Trigonal Cd4Zn3Te7 from first principles

This crystal was modelled from Cd4Zn3S7 (R3m; itself made from CdS by substitution) by replacing S by Te.

Structure relaxed by r2SCAN in our DFT code. Also run on that structure: the hybrid HSE06 (our DFT code).

Computing times, on virtual CPUs of a shared AMD EPYC server
Method | k-points | One run
r2SCAN (our DFT code) | 6×6×6 | 2 min on 2 CPUs
SCAN+rVV10 (VASP) | 6×6×6 | not given
HSE06 (our DFT code) | 3×3×3 | 56 s on 4 CPUs
revPBE0+SOC (our DFT code) | 3×3×3 | 3.5 min on 16 CPUs
One run is the wall time to compute the 14-atom cell from scratch, at fixed geometry with those k-points, plus any analysis of its bands, orbitals and charges, which differs between methods.

Spin-orbit coupling is left out of the properties listed below, though the crystal holds Te. For the thermal conductivity, force constants were fitted to randomly displaced supercells, with k-meshes of their own, for the phonons' Boltzmann equation with three-phonon, four-phonon and isotope scattering. The crystal is perfect, ordered and at its 0 K volume, and conduction and scattering by electrons are left out. With r2SCAN or PBEsol, half of about 90 measured crystals came within a fifth and nine in ten within a factor of 2, not counting the softest and most anharmonic, for which no value is given. Where no program gave Born charges under r2SCAN, PBEsol's were used, which in eleven tests changed a value by up to 4%. A random alloy can conduct several times less than an ordered one, and tens of times less if its masses differ widely. A learned potential lacks long-range dipole forces, and is typically 10 to 25% from DFT.

The crystal is trigonal (R3m). Its primitive cell in POSCAR format:
Cd4Zn3Te7
1.0
-4.4938 0 0
2.2469 -3.8917 0
2.2469 1.2972 25.8821
Te Zn Cd
7 3 4
Direct
0.9337 0.9668 0.9005
0.5002 0.2501 0.7503
0.0781 0.5391 0.6172
0.645 0.8225 0.4674
0.2116 0.1058 0.3174
0.778 0.389 0.167
0.3557 0.6778 0.0335
0.0018 0.0009 0.0027
0.1463 0.5732 0.7195
0.424 0.712 0.136
0.573 0.2865 0.8595
0.7176 0.8588 0.5764
0.2843 0.1421 0.4264
0.8508 0.4254 0.2762

Method | Band gap (eV) | Formation energy (eV/atom) | Volume per atom (Å³) | Mean lattice thermal conductivity at 300 K (W/(m K))
r2SCAN | 1.19 | −0.545 | 32.33 | 3.86
HSE06 | 1.62 | n/a | n/a | n/a

In r2SCAN the gap is direct; the valence edge is mainly Te p; the conduction edge is mainly Zn s, Te s and Cd s. PBEsol in our DFT code disagrees on the formation energy, giving −0.371 eV/atom. Local-orbital PBEsol in the program SIESTA disagrees on the band gap, giving 0.71 eV.

At 0 K, r2SCAN finds no imaginary vibration at the zone centre, though PBEsol in our DFT code finds a vibration that is very soft or unstable.